Relaxed structures: Zr6FeGaSn

Biaxial strain was applied to Zr6FeGaSn in the (0001) plane. Positive strain is tensile. The atoms and the rest of the lattice relaxed, so that the only stress is the imposed one.

Zr6FeGaSn (P-6), relaxed in mBEEF (VASP):
{"group": "P-6", "cell": {"a": 7.942, "c": 3.337}, "sites": [["Fe", "1a", 0, 0, 0], ["Ga", "1f", "2/3", "1/3", 0.5], ["Sn", "1d", "1/3", "2/3", 0.5], ["Zr", "3j", 0.4068, 0.0139, 0], ["Zr", "3k", 0.2437, 0.2425, 0.5]]}

Zr6FeGaSn (P-6), -1% biaxial strain in the (0001) plane, relaxed in r2SCAN (VASP):
{"group": "P-6", "cell": {"a": 7.867, "c": 3.426}, "sites": [["Fe", "1a", 0, 0, 0], ["Ga", "1f", "2/3", "1/3", 0.5], ["Sn", "1d", "1/3", "2/3", 0.5], ["Zr", "3j", 0.4069, 0.014, 0], ["Zr", "3k", 0.2439, 0.242, 0.5]]}

Zr6FeGaSn (P-6), -1% biaxial strain in the (0001) plane, relaxed in PBEsol (VASP):
{"group": "P-6", "cell": {"a": 7.786, "c": 3.39}, "sites": [["Fe", "1a", 0, 0, 0], ["Ga", "1f", "2/3", "1/3", 0.5], ["Sn", "1d", "1/3", "2/3", 0.5], ["Zr", "3j", 0.4068, 0.0137, 0], ["Zr", "3k", 0.2454, 0.2433, 0.5]]}

Zr6FeGaSn (P-6), -1% biaxial strain in the (0001) plane, relaxed in mBEEF (VASP):
{"group": "P-6", "cell": {"a": 7.864, "c": 3.365}, "sites": [["Fe", "1a", 0, 0, 0], ["Ga", "1f", "2/3", "1/3", 0.5], ["Sn", "1d", "1/3", "2/3", 0.5], ["Zr", "3j", 0.4074, 0.0136, 0], ["Zr", "3k", 0.244, 0.2423, 0.5]]}

Zr6FeGaSn (P-6), -2% biaxial strain in the (0001) plane, relaxed in r2SCAN (VASP):
{"group": "P-6", "cell": {"a": 7.788, "c": 3.472}, "sites": [["Fe", "1a", 0, 0, 0], ["Ga", "1f", "2/3", "1/3", 0.5], ["Sn", "1d", "1/3", "2/3", 0.5], ["Zr", "3j", 0.4076, 0.0134, 0], ["Zr", "3k", 0.2442, 0.2417, 0.5]]}

Zr6FeGaSn (P-6), -2% biaxial strain in the (0001) plane, relaxed in PBEsol (VASP):
{"group": "P-6", "cell": {"a": 7.707, "c": 3.441}, "sites": [["Fe", "1a", 0, 0, 0], ["Ga", "1f", "2/3", "1/3", 0.5], ["Sn", "1d", "1/3", "2/3", 0.5], ["Zr", "3j", 0.4077, 0.0129, 0], ["Zr", "3k", 0.2458, 0.2429, 0.5]]}

Zr6FeGaSn (P-6), -2% biaxial strain in the (0001) plane, relaxed in mBEEF (VASP):
{"group": "P-6", "cell": {"a": 7.784, "c": 3.421}, "sites": [["Fe", "1a", 0, 0, 0], ["Ga", "1f", "2/3", "1/3", 0.5], ["Sn", "1d", "1/3", "2/3", 0.5], ["Zr", "3j", 0.4084, 0.0129, 0], ["Zr", "3k", 0.244, 0.2417, 0.5]]}

Zr6FeGaSn (P-6), -3% biaxial strain in the (0001) plane, relaxed in r2SCAN (VASP):
{"group": "P-6", "cell": {"a": 7.708, "c": 3.533}, "sites": [["Fe", "1a", 0, 0, 0], ["Ga", "1f", "2/3", "1/3", 0.5], ["Sn", "1d", "1/3", "2/3", 0.5], ["Zr", "3j", 0.4085, 0.0125, 0], ["Zr", "3k", 0.2445, 0.2411, 0.5]]}

Zr6FeGaSn (P-6), -3% biaxial strain in the (0001) plane, relaxed in PBEsol (VASP):
{"group": "P-6", "cell": {"a": 7.629, "c": 3.499}, "sites": [["Fe", "1a", 0, 0, 0], ["Ga", "1f", "2/3", "1/3", 0.5], ["Sn", "1d", "1/3", "2/3", 0.5], ["Zr", "3j", 0.4084, 0.0121, 0], ["Zr", "3k", 0.2459, 0.2422, 0.5]]}

Zr6FeGaSn (P-6), -3% biaxial strain in the (0001) plane, relaxed in mBEEF (VASP):
{"group": "P-6", "cell": {"a": 7.705, "c": 3.489}, "sites": [["Fe", "1a", 0, 0, 0], ["Ga", "1f", "2/3", "1/3", 0.5], ["Sn", "1d", "1/3", "2/3", 0.5], ["Zr", "3j", 0.4094, 0.012, 0], ["Zr", "3k", 0.2441, 0.2409, 0.5]]}

Zr6FeGaSn (P-6), -3% biaxial strain in the (0001) plane, other dimensions held, relaxed in r2SCAN (VASP):
{"group": "P-6", "cell": {"a": 7.708, "c": 3.391}, "sites": [["Fe", "1a", 0, 0, 0], ["Ga", "1f", "2/3", "1/3", 0.5], ["Sn", "1d", "1/3", "2/3", 0.5], ["Zr", "3j", 0.4077, 0.0135, 0], ["Zr", "3k", 0.2463, 0.2437, 0.5]]}

Zr6FeGaSn (P-6), -3% biaxial strain in the (0001) plane, other dimensions held, relaxed in PBEsol (VASP):
{"group": "P-6", "cell": {"a": 7.629, "c": 3.35}, "sites": [["Fe", "1a", 0, 0, 0], ["Ga", "1f", "2/3", "1/3", 0.5], ["Sn", "1d", "1/3", "2/3", 0.5], ["Zr", "3j", 0.4076, 0.0133, 0], ["Zr", "3k", 0.2478, 0.2451, 0.5]]}

Zr6FeGaSn (P-6), -3% biaxial strain in the (0001) plane, other dimensions held, relaxed in mBEEF (VASP):
{"group": "P-6", "cell": {"a": 7.705, "c": 3.336}, "sites": [["Fe", "1a", 0, 0, 0], ["Ga", "1f", "2/3", "1/3", 0.5], ["Sn", "1d", "1/3", "2/3", 0.5], ["Zr", "3j", 0.4082, 0.0133, 0], ["Zr", "3k", 0.2462, 0.244, 0.5]]}
